MnAgGa2 (P4/mmm)

MnAgGa2 was derived from MnPdGa2 (P4/mmm) by replacing Pd by Ag.

Method
Structure relaxed by PBEsol in the program VASP. Also run on that structure: MS-B86bl (VASP). Relaxed separately: the machine-learned potential MACE-MPA-0.

Computing times, on virtual CPUs of a shared Intel Xeon server
Method | k-points | One run
PBEsol (VASP) | 13×13×5 | not given
MS-B86bl (VASP) | 13×13×5 | not given
MS2 (GPAW) | 13×13×5 | 1.9 min on 8 CPUs
MACE-MPA-0 | n/a | under 1 s on 1 CPU
PBEsol+DMFT (w2dynamics) | 22×22×8 | not given
One run is the wall time to compute the 4-atom cell from scratch, at fixed geometry with those k-points, plus any analysis of its bands, orbitals and charges, which differs between methods. DMFT's k-points and times are for primitive cells, which can have fewer atoms, and one run covers its bands and all the iterations of its loop.

The formation energy's elemental references include antiferromagnetic fcc Mn. The anisotropy is the energy with the spins across an axis, as a mean over such directions, less that with them along it. Here that axis is the crystal's main axis of symmetry. It is the spin-orbit part alone, with no dipolar or shape energy, for a perfectly ordered crystal at 0 K, from the magnetic force theorem on a finer k-mesh than the one listed (in the first method, 24×24×8). In tests on 17 metals, PBEsol gave the measured sign for 16, but came within a factor of two for only 10. MS-B86bl is a meta-GGA “made simple”, meant for molecules on metals. Bulk MnAgGa2 was computed with parallel spins. At its relaxed geometry under PBEsol, the lower of two antiparallel starts ends within 15 meV per magnetic atom, so the true order is left open.

Structure
data_MnAgGa2
_symmetry_space_group_name_H-M 'P4/mmm'
_symmetry_Int_Tables_number 123
_cell_length_a 2.723
_cell_length_b 2.723
_cell_length_c 7.795
_cell_angle_alpha 90
_cell_angle_beta 90
_cell_angle_gamma 90
loop_
_atom_site_label
_atom_site_fract_x
_atom_site_fract_y
_atom_site_fract_z
Mn1 0 0 0
Ga1 0.5 0.5 0.2205
Ag1 0 0 0.5

Stability
At 0 K, PBEsol finds no imaginary vibration at the zone centre.

Properties
Property | PBEsol | MACE-MPA-0 | MS-B86bl
Formation energy (eV/atom) | −0.062 | −0.046 | n/a
Spin moment per atom (μB) | 0.54 | n/a | 0.59
Volume per atom (Å³) | 14.45 | 15.36 | n/a
Magnetocrystalline anisotropy (positive for an easy axis), in meV/atom | 0.066 | n/a | n/a

It has no band gap in PBEsol, and the states at the Fermi level are mainly Mn d. Dynamical mean-field theory (PBEsol+DMFT in w2dynamics; U = 6 eV and J = 0.76 eV on Mn d) describes the paramagnet at 600 K. Such results depend on U and J. The paramagnet is a bad metal, in which d electrons of Mn scatter too strongly to form quasiparticles, so it has no mass enhancement. It has unscreened d moments of up to 2.4 μB.